Relaxed structures: Cs2RbInI4

One point defect at a time was put into Cs2RbInI4: Cs-on-Rb antisite; In vacancy; Rb-on-Cs antisite (site 2 of 2). The perfect cell has 32 atoms. Its lattice was held, and the atoms relaxed.

Cs2RbInI4 (P2/m), relaxed in PBEsol:
{"group": "P2/m", "cell": {"a": 8.979, "b": 5.186, "c": 9.007, "beta": 109.37}, "sites": [["Cs", "1a", 0, 0, 0], ["Cs", "1e", 0.5, 0.5, 0], ["I", "2m", 0.2524, 0, 0.7293], ["I", "2n", 0.2665, 0.5, 0.2753], ["In", "1g", 0.5, 0, 0.5], ["Rb", "1f", 0, 0.5, 0.5]]}

A neutral Cs-on-Rb antisite in Cs2RbInI4 (P2/m), 32-atom cell, relaxed in r2SCAN:
{"group": "C2/m", "cell": {"a": 18.313, "b": 21.165, "c": 10.602, "beta": 125.17}, "sites": [["Cs", "2a", 0, 0, 0], ["Cs", "2b", 0, 0.5, 0], ["Cs", "2d", 0, 0.5, 0.5], ["Cs", "4g", 0, 0.2459, 0], ["Cs", "8j", 0.2498, 0.1253, 0.9989], ["I", "4i", 0.2453, 0, 0.7267], ["I", "4i", 0.2495, 0, 0.2688], ["I", "8j", 0.0105, 0.1241, 0.2726], ["I", "8j", 0.0106, 0.3712, 0.2635], ["I", "8j", 0.2448, 0.2504, 0.7253], ["In", "8j", 0.2492, 0.1257, 0.5013], ["Rb", "2c", 0, 0, 0.5], ["Rb", "4h", 0, 0.2497, 0.5]]}

A neutral Cs-on-Rb antisite in Cs2RbInI4 (P2/m), 32-atom cell, relaxed in PBEsol:
{"group": "C2/m", "cell": {"a": 17.957, "b": 20.744, "c": 10.397, "beta": 125.19}, "sites": [["Cs", "2a", 0, 0, 0], ["Cs", "2b", 0, 0.5, 0], ["Cs", "2d", 0, 0.5, 0.5], ["Cs", "4g", 0, 0.2462, 0], ["Cs", "8j", 0.2499, 0.1252, 0.9989], ["I", "4i", 0.2458, 0, 0.7254], ["I", "4i", 0.2496, 0, 0.2712], ["I", "8j", 0.0116, 0.1242, 0.2728], ["I", "8j", 0.012, 0.3715, 0.2646], ["I", "8j", 0.2453, 0.2505, 0.7243], ["In", "8j", 0.2494, 0.1255, 0.5011], ["Rb", "2c", 0, 0, 0.5], ["Rb", "4h", 0, 0.2497, 0.5]]}

A neutral In vacancy in Cs2RbInI4 (P2/m), 32-atom cell, spin-polarized, relaxed in r2SCAN:
{"group": "C2/m", "cell": {"a": 18.313, "b": 21.165, "c": 10.602, "beta": 125.17}, "sites": [["Cs", "2a", 0, 0, 0], ["Cs", "2b", 0, 0.5, 0], ["Cs", "4g", 0, 0.2594, 0], ["Cs", "8j", 0.248, 0.1234, 0.9946], ["I", "4i", 0.2433, 0.5, 0.7333], ["I", "4i", 0.2476, 0.5, 0.26], ["I", "8j", 0.0041, 0.3733, 0.2842], ["I", "8j", 0.0051, 0.1428, 0.2747], ["I", "8j", 0.2285, 0.2508, 0.72], ["In", "2d", 0, 0.5, 0.5], ["In", "4h", 0, 0.2453, 0.5], ["Rb", "8j", 0.2493, 0.1244, 0.5013]]}

A neutral In vacancy in Cs2RbInI4 (P2/m), 32-atom cell, spin-polarized, relaxed in PBEsol:
{"group": "C2/m", "cell": {"a": 17.957, "b": 20.744, "c": 10.397, "beta": 125.19}, "sites": [["Cs", "2a", 0, 0, 0], ["Cs", "2b", 0, 0.5, 0], ["Cs", "4g", 0, 0.2632, 0], ["Cs", "8j", 0.2467, 0.1237, 0.9942], ["I", "4i", 0.2349, 0.5, 0.7263], ["I", "4i", 0.2469, 0.5, 0.2586], ["I", "8j", 0.0032, 0.3762, 0.2938], ["I", "8j", 0.0052, 0.1418, 0.2647], ["I", "8j", 0.2307, 0.2501, 0.7227], ["In", "2d", 0, 0.5, 0.5], ["In", "4h", 0, 0.2449, 0.5], ["Rb", "8j", 0.2485, 0.1246, 0.4993]]}

A neutral Rb-on-Cs antisite (site 2 of 2) in Cs2RbInI4 (P2/m), 32-atom cell, relaxed in r2SCAN:
{"group": "C2/m", "cell": {"a": 18.313, "b": 21.165, "c": 10.602, "beta": 125.17}, "sites": [["Cs", "2b", 0, 0.5, 0], ["Cs", "4g", 0, 0.25, 0], ["Cs", "8j", 0.2498, 0.1247, 0.0009], ["I", "4i", 0.2452, 0, 0.7257], ["I", "4i", 0.2491, 0, 0.2684], ["I", "8j", 0.0101, 0.3745, 0.2717], ["I", "8j", 0.0102, 0.1215, 0.2632], ["I", "8j", 0.2447, 0.2493, 0.726], ["In", "8j", 0.2492, 0.1244, 0.4977], ["Rb", "2a", 0, 0, 0], ["Rb", "2c", 0, 0, 0.5], ["Rb", "2d", 0, 0.5, 0.5], ["Rb", "4h", 0, 0.2469, 0.5]]}

A neutral Rb-on-Cs antisite (site 2 of 2) in Cs2RbInI4 (P2/m), 32-atom cell, relaxed in PBEsol:
{"group": "C2/m", "cell": {"a": 17.957, "b": 20.744, "c": 10.397, "beta": 125.19}, "sites": [["Cs", "2b", 0, 0.5, 0], ["Cs", "4g", 0, 0.2499, 0], ["Cs", "8j", 0.2498, 0.1248, 0.0009], ["I", "4i", 0.2457, 0, 0.7244], ["I", "4i", 0.2492, 0, 0.2699], ["I", "8j", 0.0112, 0.1218, 0.264], ["I", "8j", 0.0114, 0.3745, 0.2722], ["I", "8j", 0.2452, 0.2494, 0.7246], ["In", "8j", 0.2494, 0.1245, 0.4981], ["Rb", "2a", 0, 0, 0], ["Rb", "2c", 0, 0, 0.5], ["Rb", "2d", 0, 0.5, 0.5], ["Rb", "4h", 0, 0.247, 0.5]]}
